Relaxed structures: KLaSiSe4

In KLaSiSe4, one Si atom in 4 was replaced by Ga, In or Bi. All runs used one cell of 28 atoms, in which the atoms and the lattice relaxed.

KLaSiSe4 (P21), relaxed in r2SCAN (our DFT code):
{"group": "P2_1", "cell": {"a": 6.873, "b": 7.041, "c": 9.04, "beta": 107.54}, "sites": [["K", "2a", 0.2351, 0.5008, 0.4351], ["La", "2a", 0.269, 0.5128, 0.9475], ["Se", "2a", 0.0891, 0.98, 0.3442], ["Se", "2a", 0.0964, 0.943, 0.9317], ["Se", "2a", 0.4804, 0.2443, 0.765], ["Se", "2a", 0.4809, 0.2481, 0.2205], ["Si", "2a", 0.2843, 0.9819, 0.1848]]}

KLaSiSe4 (P21), relaxed in PBEsol (our DFT code):
{"group": "P2_1", "cell": {"a": 6.74, "b": 6.922, "c": 9.018, "beta": 108.05}, "sites": [["K", "2a", 0.2382, 0.5013, 0.4351], ["La", "2a", 0.2698, 0.5115, 0.9483], ["Se", "2a", 0.0911, 0.9805, 0.3458], ["Se", "2a", 0.0969, 0.9428, 0.9297], ["Se", "2a", 0.4713, 0.2399, 0.7645], ["Se", "2a", 0.4893, 0.253, 0.2226], ["Si", "2a", 0.2879, 0.9821, 0.1853]]}

KLaSiSe4 (P21), relaxed in SG4 (VASP):
{"group": "P2_1", "cell": {"a": 6.7, "b": 6.911, "c": 9.124, "beta": 108.3}, "sites": [["K", "2a", 0.2419, 0.5006, 0.4349], ["La", "2a", 0.2706, 0.5106, 0.9497], ["Se", "2a", 0.0925, 0.9816, 0.3424], ["Se", "2a", 0.0978, 0.9438, 0.93], ["Se", "2a", 0.4692, 0.239, 0.7664], ["Se", "2a", 0.4924, 0.253, 0.2212], ["Si", "2a", 0.2889, 0.9822, 0.1833]]}

Ga substituting for Si in KLaSiSe4 (P21), 1 in 4, relaxed in r2SCAN (our DFT code):
28
Lattice="4.162 0.0223 8.738 -6.9404 6.7851 -0.0339 -6.9863 -6.8263 -0.0507" pbc="T T T"
La -8.915 -3.44 0.406
La -8.969 3.409 0.445
Se -7.819 -0.348 0.542
Se -0.855 -0.196 0.574
Ga -5.595 -3.523 1.594
Si -5.524 3.273 1.563
Se -11.154 -1.744 1.844
Se -4.091 -1.671 1.969
Se -10.895 1.541 1.972
Se -4.042 1.59 2.006
Se -7.464 -3.527 3.01
Se -7.277 3.286 2.957
K -6.591 -0.135 3.751
K 0.403 0.012 3.797
K -3.238 -3.465 4.879
K -3.199 3.352 4.894
Se -9.434 -0.144 5.66
Se -2.464 -0.136 5.713
Se -5.749 -1.782 6.672
Se 1.26 -1.774 6.71
Se -5.534 1.706 6.742
Se 1.35 1.707 6.766
Si -4.243 -0.134 7.081
Si 2.715 -0.07 7.11
Se -1.943 -3.647 7.99
Se -1.944 3.089 8.117
La -0.793 -0.019 8.242
La -7.747 0.119 8.179

Ga substituting for Si in KLaSiSe4 (P21), 1 in 4, relaxed in PBEsol (our DFT code):
28
Lattice="4.0418 0.0184 8.6858 -6.822 6.6247 0.0027 -6.8617 -6.6595 -0.011" pbc="T T T"
La -8.75 -3.38 0.451
La -8.812 3.294 0.481
Se -7.717 -0.288 0.603
Se -0.863 -0.147 0.591
Ga -5.486 -3.424 1.635
Si -5.417 3.202 1.582
Se -10.901 -1.665 1.916
Se -3.948 -1.608 2.017
Se -10.678 1.468 2.032
Se -3.941 1.509 2.011
Se -7.163 3.217 2.988
Se -7.35 -3.428 3.055
K -6.469 -0.134 3.779
K 0.39 0.002 3.782
K -3.232 -3.397 4.885
K -3.185 3.26 4.884
Se -9.299 -0.126 5.682
Se -2.455 -0.131 5.698
Se -5.735 -1.784 6.688
Se 1.164 -1.778 6.676
Se -5.544 1.69 6.714
Se 1.211 1.686 6.718
Si -4.226 -0.129 7.076
Si 2.613 -0.064 7.065
Se -1.92 -3.494 7.966
Se -1.939 3.045 8.073
La -0.835 -0.067 8.233
La -7.665 0.094 8.205

Ga substituting for Si in KLaSiSe4 (P21), 1 in 4, relaxed in HSE06 (our DFT code):
28
Lattice="4.1765 0.0207 8.8715 -6.9672 6.756 -0.0344 -6.9969 -6.7804 -0.0569" pbc="T T T"
La -8.931 -3.388 0.394
La -8.979 3.425 0.435
Se -7.834 -0.36 0.535
Se -0.84 -0.24 0.563
Ga -5.623 -3.488 1.59
Si -5.543 3.256 1.553
Se -11.18 -1.712 1.829
Se -4.093 -1.646 1.974
Se -10.922 1.559 1.966
Se -4.045 1.585 1.999
Se -7.29 3.271 2.948
Se -7.491 -3.497 3.006
K -6.617 -0.145 3.809
K 0.402 0.023 3.862
K -3.249 -3.449 4.963
K -3.207 3.331 4.963
Se -9.467 -0.126 5.786
Se -2.48 -0.133 5.846
Se 1.257 -1.759 6.841
Se -5.776 -1.749 6.805
Se -5.526 1.725 6.89
Se 1.366 1.707 6.921
Si -4.255 -0.122 7.218
Si 2.722 -0.074 7.246
Se -1.944 -3.623 8.12
La -7.765 0.151 8.292
Se -1.946 3.045 8.25
La -0.795 -0.017 8.361

In substituting for Si in KLaSiSe4 (P21), 1 in 4, relaxed in r2SCAN (our DFT code):
28
Lattice="4.1843 0.0375 8.7485 -6.9747 6.8242 -0.0231 -7.0564 -6.8979 -0.0492" pbc="T T T"
La -9.01 -3.486 0.385
Se -7.822 -0.455 0.547
La -9.008 3.456 0.473
Se -0.839 -0.205 0.571
Si -5.558 3.299 1.549
In -5.657 -3.562 1.65
Se -11.262 -1.783 1.813
Se -4.04 -1.588 1.987
Se -10.828 1.457 1.985
Se -4.063 1.631 2.003
Se -7.293 3.317 2.968
Se -7.708 -3.587 3.088
K -6.673 -0.118 3.764
K 0.393 0 3.811
K -3.256 -3.485 4.869
K -3.332 3.383 4.919
Se -9.532 -0.223 5.68
Se -2.491 -0.122 5.74
Se -5.785 -1.781 6.671
Se 1.242 -1.757 6.751
Se -5.55 1.708 6.819
Se 1.377 1.727 6.761
Si -4.265 -0.148 7.115
Si 2.729 -0.063 7.125
Se -2.04 -3.78 7.899
Se -1.979 3.09 8.125
La -7.809 0.115 8.177
La -0.794 0.045 8.252

In substituting for Si in KLaSiSe4 (P21), 1 in 4, relaxed in PBEsol (our DFT code):
28
Lattice="4.0634 0.0296 8.6883 -6.8602 6.6741 0.0132 -6.927 -6.7326 -0.0077" pbc="T T T"
La -8.843 -3.421 0.427
La -8.851 3.369 0.511
Se -7.709 -0.417 0.616
Se -0.844 -0.163 0.589
Si -5.453 3.233 1.567
In -5.549 -3.471 1.681
Se -11.009 -1.695 1.882
Se -3.908 -1.524 2.029
Se -10.605 1.398 2.037
Se -3.958 1.558 2.011
Se -7.177 3.254 3.001
Se -7.588 -3.491 3.127
K -6.551 -0.115 3.795
K 0.381 -0.003 3.795
K -3.247 -3.419 4.87
K -3.318 3.298 4.907
Se -9.403 -0.199 5.695
Se -2.488 -0.116 5.721
Se -5.778 -1.777 6.682
Se 1.139 -1.762 6.712
Se 1.243 1.71 6.707
Se -5.549 1.702 6.801
Si -4.25 -0.144 7.113
Si 2.62 -0.059 7.073
Se -2.017 -3.643 7.863
Se -1.979 3.032 8.074
La -0.835 0.001 8.233
La -7.726 0.101 8.192

In substituting for Si in KLaSiSe4 (P21), 1 in 4, relaxed in SG4 (VASP):
28
Lattice="4.0136 0.0271 8.7622 -6.8317 6.6548 0.0372 -6.894 -6.7088 0.0181" pbc="T T T"
La -8.809 -3.416 0.448
La -8.812 3.35 0.537
Se -0.849 -0.138 0.596
Se -7.682 -0.402 0.652
Si -5.426 3.225 1.582
In -5.527 -3.452 1.697
Se -10.943 -1.685 1.928
Se -3.936 1.545 2.025
Se -3.869 -1.52 2.056
Se -10.557 1.393 2.083
Se -7.141 3.247 3.026
Se -7.561 -3.472 3.153
K 0.393 -0.002 3.826
K -6.512 -0.123 3.855
K -3.275 -3.413 4.939
K -3.329 3.279 4.966
Se -9.397 -0.186 5.817
Se -2.513 -0.116 5.82
Se -5.794 -1.776 6.791
Se 1.103 -1.766 6.795
Se 1.184 1.702 6.781
Se -5.567 1.698 6.904
Si -4.265 -0.144 7.221
Si 2.574 -0.056 7.155
Se -2.03 -3.612 7.951
Se -1.996 3.035 8.163
La -0.861 -0.017 8.33
La -7.723 0.098 8.316

In substituting for Si in KLaSiSe4 (P21), 1 in 4, relaxed in HSE06 (our DFT code):
28
Lattice="4.198 0.0351 8.8847 -7.0008 6.7888 -0.0236 -7.0665 -6.8455 -0.0545" pbc="T T T"
La -9.017 -3.439 0.37
Se -7.842 -0.457 0.539
La -9.021 3.463 0.466
Se -0.819 -0.247 0.561
Si -5.577 3.28 1.541
In -5.677 -3.519 1.645
Se -11.275 -1.756 1.802
Se -4.045 -1.553 1.993
Se -10.869 1.467 1.981
Se -4.066 1.621 1.993
Se -7.305 3.3 2.961
Se -7.727 -3.552 3.078
K -6.719 -0.142 3.817
K 0.387 0.012 3.878
K -3.259 -3.468 4.966
K -3.327 3.355 4.992
Se -9.565 -0.198 5.81
Se -2.508 -0.116 5.874
Se -5.81 -1.748 6.805
Se 1.244 -1.745 6.886
Se 1.387 1.723 6.919
Se -5.548 1.727 6.967
Si -4.279 -0.134 7.252
Si 2.735 -0.067 7.266
Se -2.034 -3.741 8.036
La -7.826 0.142 8.292
Se -1.985 3.05 8.264
La -0.8 0.041 8.371

Bi substituting for Si in KLaSiSe4 (P21), 1 in 4, spin-polarized, relaxed in r2SCAN (our DFT code):
28
Lattice="4.202 0.0922 8.6475 -6.9415 7.089 -0.0102 -7.1068 -7.249 -0.0837" pbc="T T T"
La -9.21 -3.678 0.301
La -8.954 3.627 0.443
Se -0.795 -0.443 0.549
Se -7.773 -0.705 0.576
Si -5.522 3.46 1.522
Bi -5.715 -3.642 1.647
Se -11.356 -1.921 1.708
Se -3.953 -1.58 1.907
Se -10.805 1.559 1.93
Se -4.081 1.771 1.997
Se -7.266 3.486 2.947
Se -7.957 -4.239 2.985
K 0.408 -0.081 3.75
K -6.552 0.211 3.763
K -3.227 -3.507 4.782
K -3.406 3.667 4.888
Se -9.519 -0.283 5.573
Se -2.456 -0.143 5.696
Se -5.771 -1.792 6.517
Se 1.223 -1.737 6.647
Se 1.459 1.792 6.689
Se -5.465 1.724 6.822
Si 2.749 -0.068 7.042
Si -4.232 -0.191 7.066
Se -2.188 -4.172 7.782
Se -1.944 3.163 8.012
La -7.799 0.099 8.067
La -0.748 0.201 8.174

Bi substituting for Si in KLaSiSe4 (P21), 1 in 4, spin-polarized, relaxed in PBEsol (our DFT code):
28
Lattice="4.0812 0.096 8.5757 -6.8114 6.9753 0.0279 -6.9765 -7.136 -0.0515" pbc="T T T"
La -9.077 -3.628 0.316
La -8.777 3.563 0.494
Se -7.63 -0.73 0.631
Se -0.787 -0.453 0.577
Bi -5.633 -3.563 1.616
Si -5.398 3.419 1.567
Se -11.104 -1.845 1.784
Se -3.841 -1.529 1.926
Se -10.579 1.521 1.952
Se -3.96 1.714 2.036
Se -7.85 -4.211 2.963
Se -7.134 3.451 3.001
K 0.428 -0.064 3.737
K -6.428 0.23 3.783
K -3.225 -3.436 4.744
K -3.347 3.622 4.894
Se -9.377 -0.273 5.578
Se -2.431 -0.126 5.669
Se -5.753 -1.774 6.488
Se 1.117 -1.74 6.61
Se 1.344 1.787 6.617
Se -5.422 1.738 6.81
Si -4.199 -0.186 7.047
Si 2.643 -0.064 6.994
Se -2.244 -4.158 7.697
Se -1.914 3.112 7.977
La -7.688 0.096 8.067
La -0.765 0.19 8.151

Bi substituting for Si in KLaSiSe4 (P21), 1 in 4, spin-polarized, relaxed in HSE06 (our DFT code):
28
Lattice="4.2218 0.1018 8.7646 -6.9508 7.0959 -0.0139 -7.1201 -7.2597 -0.1026" pbc="T T T"
La -9.239 -3.673 0.282
La -8.969 3.633 0.424
Se -0.777 -0.492 0.54
Se -7.778 -0.737 0.564
Si -5.538 3.46 1.509
Bi -5.74 -3.64 1.606
Se -11.391 -1.928 1.671
Se -3.972 -1.591 1.88
Se -10.842 1.582 1.898
Se -4.088 1.785 1.989
Se -7.97 -4.269 2.94
Se -7.284 3.489 2.927
K 0.408 -0.085 3.798
K -6.525 0.253 3.823
K -3.234 -3.499 4.846
K -3.358 3.703 4.957
Se -9.521 -0.257 5.673
Se -2.445 -0.146 5.819
Se -5.772 -1.766 6.624
Se 1.246 -1.716 6.754
Se 1.479 1.798 6.833
Se -5.444 1.732 6.939
Si -4.22 -0.186 7.185
Si 2.774 -0.059 7.167
Se -2.207 -4.197 7.886
Se -1.943 3.141 8.129
La -7.799 0.113 8.165
La -0.734 0.21 8.29
